Relaxed structures: Hf3N

One point defect at a time was put into Hf3N: N vacancy; Ne interstitial. The perfect cell has 24 atoms. Its lattice was held, and the atoms relaxed.

A neutral N vacancy in Hf3N (P6322), 24-atom cell, relaxed in r2SCAN (our DFT code):
{"group": "R32", "cell": {"a": 9.635, "c": 15.558}, "sites": [["Hf", "18f", 0.1025, 0.2193, 0.7491], ["Hf", "18f", 0.1031, 0.2178, 0.4171], ["Hf", "18f", 0.1075, 0.222, 0.0831], ["N", "6c", 0, 0, 0.3329], ["N", "9e", 0, 0.3338, 0.5]]}

A neutral N vacancy in Hf3N (P6322), 24-atom cell, relaxed in PBEsol (VASP):
{"group": "R32", "cell": {"a": 9.543, "c": 15.447}, "sites": [["Hf", "18f", 0.1029, 0.2194, 0.7494], ["Hf", "18f", 0.1033, 0.2179, 0.4172], ["Hf", "18f", 0.1075, 0.2219, 0.0832], ["N", "6c", 0, 0, 0.3329], ["N", "9e", 0, 0.3338, 0.5]]}

A neutral Ne interstitial in Hf3N (P6322), 24-atom cell, relaxed in r2SCAN (our DFT code):
{"group": "R32", "cell": {"a": 9.635, "c": 15.558}, "sites": [["Hf", "18f", 0.0883, 0.5442, 0.5796], ["Hf", "18f", 0.1033, 0.5512, 0.2502], ["Hf", "18f", 0.1048, 0.5536, 0.9154], ["N", "9d", 0, 0.6658, 0], ["N", "9e", 0, 0.3285, 0.5], ["Ne", "3a", 0, 0, 0]]}

A neutral Ne interstitial in Hf3N (P6322), 24-atom cell, relaxed in PBEsol (VASP):
{"group": "R32", "cell": {"a": 9.543, "c": 15.447}, "sites": [["Hf", "18f", 0.0879, 0.5444, 0.5796], ["Hf", "18f", 0.1036, 0.5515, 0.2503], ["Hf", "18f", 0.1053, 0.5534, 0.9156], ["N", "9d", 0, 0.6653, 0], ["N", "9e", 0, 0.3282, 0.5], ["Ne", "3a", 0, 0, 0]]}
